Orthorhombic Ca2Zn3 from first principles

The starting structure is a calculated one from the Alexandria database (agm002204156).

Method
Structure relaxed by r2SCAN in our DFT code. Relaxed separately: PBEsol (our DFT code).

Computing times, on virtual CPUs of a shared AMD EPYC server
Method | k-points | One run
r2SCAN (our DFT code) | 10×10×10 | 82 s on 1 CPU
PBEsol (our DFT code) | 10×10×10 | 57 s on 1 CPU
mBEEF (VASP) | 10×10×10 | not given
r2SCAN+D4 (VASP) | 10×10×10 | not given
HSE06 (our DFT code) | 8×8×8 | 71 s on 6 CPUs
One run is the wall time to compute the 5-atom cell from scratch, at fixed geometry with those k-points, plus any analysis of its bands, orbitals and charges, which differs between methods.

The plasma energy is the unscreened one, from the bands' slopes on the Fermi surface, which was sampled on a fine grid of its own, and not on the k-mesh. It is not the plasmon's energy, which is shifted by transitions between bands. Among metals that have been measured, Drude fits to optical data mostly come within 10% of such values for simple and noble metals. They are up to about 40% lower for transition metals and their compounds, and lower still for strongly correlated ones. The mean over directions is a root mean square. The resistivity is only the part that phonons cause in a perfect, ordered crystal, by the Boltzmann equation with harmonic phonons and no thermal expansion. In tests, half of 74 compounds measured 1.1 to 2 times r2SCAN's value, or 1.2 to 2.1 times PBEsol's, in part from their defects. A quarter measured more, carbides often several times as much, and a few about a third less than was computed. The mean over directions is the inverse of the mean conductivity, and is near a polycrystal's value.

Properties
Formation energy (eV/atom): r2SCAN gives −0.285, PBEsol gives −0.255
Volume per atom (Å³): r2SCAN gives 22.40, PBEsol gives 21.81
Resistivity from phonons at 300 K (mean over directions), in μΩ cm: r2SCAN gives 18.7, PBEsol gives 18.6
Drude plasma energy (mean over directions), in eV: r2SCAN gives 4.89, PBEsol gives 4.82

It has no band gap in r2SCAN, and the states at the Fermi level are mainly Zn p and Ca d. It has none in HSE06 either.

Stability
At 0 K, r2SCAN finds no imaginary vibration in a supercell of 320 atoms.

Structure
The crystal is orthorhombic (Immm). Its primitive cell in extended XYZ format, in Å:
5
Lattice="-2.2189 2.6598 4.7452 2.2189 -2.6598 4.7452 2.2189 2.6598 -4.7452" pbc="T T T"
Ca 0 0 2.919
Ca 0 0 6.572
Zn 2.219 0 0
Zn 0 1.337 0
Zn 0 3.982 0